Relaxed structures: ZrPtGa2

In ZrPtGa2, a fraction x of the Zr atoms was replaced by Hf. Every composition used one cell of 8 atoms with 2 of these sites, and the atoms and the lattice relaxed.

ZrPtGa2 (Cmcm), relaxed in PBEsol (our DFT code):
{"group": "Cmcm", "cell": {"a": 4.229, "b": 9.824, "c": 6.357}, "sites": [["Ga", "8f", 0, 0.3757, 0.5482], ["Pt", "4c", 0, 0.2051, 0.25], ["Zr", "4c", 0, 0.0812, 0.75]]}

ZrPtGa2 (Cmcm), relaxed in MS0 (VASP):
{"group": "Cmcm", "cell": {"a": 4.229, "b": 9.81, "c": 6.38}, "sites": [["Ga", "8f", 0, 0.374, 0.5479], ["Pt", "4c", 0, 0.2045, 0.25], ["Zr", "4c", 0, 0.0815, 0.75]]}

ZrPtGa2 (Cmcm), relaxed in HSE06 (our DFT code):
{"group": "Cmcm", "cell": {"a": 4.244, "b": 9.879, "c": 6.406}, "sites": [["Ga", "8f", 0, 0.3745, 0.5479], ["Pt", "4c", 0, 0.2056, 0.25], ["Zr", "4c", 0, 0.0797, 0.75]]}

ZrPtGa2 (Cmcm), relaxed in HISS (our DFT code):
{"group": "Cmcm", "cell": {"a": 4.237, "b": 9.829, "c": 6.374}, "sites": [["Ga", "8f", 0, 0.3747, 0.5486], ["Pt", "4c", 0, 0.2058, 0.25], ["Zr", "4c", 0, 0.0802, 0.75]]}

HfZrPt2Ga4 (Amm2), relaxed in PBEsol (our DFT code):
{"group": "Amm2", "cell": {"a": 6.361, "b": 4.217, "c": 9.79}, "sites": [["Ga", "4c", 0.2021, 0, 0.6241], ["Ga", "4c", 0.2982, 0, 0.3757], ["Hf", "2b", 0.5, 0, 0.0805], ["Pt", "2a", 0, 0, 0.2057], ["Pt", "2b", 0.5, 0, 0.7945], ["Zr", "2a", 0, 0, 0.9197]]}

HfZrPt2Ga4 (Amm2), relaxed in MS0 (VASP):
{"group": "Amm2", "cell": {"a": 6.373, "b": 4.217, "c": 9.757}, "sites": [["Ga", "4c", 0.2027, 0, 0.6258], ["Ga", "4c", 0.2981, 0, 0.3739], ["Hf", "2b", 0.5, 0, 0.081], ["Pt", "2a", 0, 0, 0.2048], ["Pt", "2b", 0.5, 0, 0.7956], ["Zr", "2a", 0, 0, 0.9193]]}

HfZrPt2Ga4 (Amm2), relaxed in HSE06 (our DFT code):
{"group": "Amm2", "cell": {"a": 6.414, "b": 4.236, "c": 9.844}, "sites": [["Ga", "4c", 0.2019, 0, 0.6254], ["Ga", "4c", 0.2979, 0, 0.3746], ["Hf", "2b", 0.5, 0, 0.0792], ["Pt", "2a", 0, 0, 0.206], ["Pt", "2b", 0.5, 0, 0.7939], ["Zr", "2a", 0, 0, 0.9209]]}

HfZrPt2Ga4 (Amm2), relaxed in HISS (our DFT code):
{"group": "Amm2", "cell": {"a": 6.379, "b": 4.228, "c": 9.795}, "sites": [["Ga", "4c", 0.2014, 0, 0.6251], ["Ga", "4c", 0.2986, 0, 0.3748], ["Hf", "2b", 0.5, 0, 0.0797], ["Pt", "2a", 0, 0, 0.2062], ["Pt", "2b", 0.5, 0, 0.7937], ["Zr", "2a", 0, 0, 0.9205]]}

HfPtGa2 (Cmcm), relaxed in PBEsol (our DFT code):
{"group": "Cmcm", "cell": {"a": 4.204, "b": 9.756, "c": 6.371}, "sites": [["Ga", "8f", 0, 0.376, 0.5481], ["Hf", "4c", 0, 0.0793, 0.75], ["Pt", "4c", 0, 0.2064, 0.25]]}

HfPtGa2 (Cmcm), relaxed in HSE06 (our DFT code):
{"group": "Cmcm", "cell": {"a": 4.224, "b": 9.802, "c": 6.433}, "sites": [["Ga", "8f", 0, 0.3748, 0.5483], ["Hf", "4c", 0, 0.0782, 0.75], ["Pt", "4c", 0, 0.2072, 0.25]]}
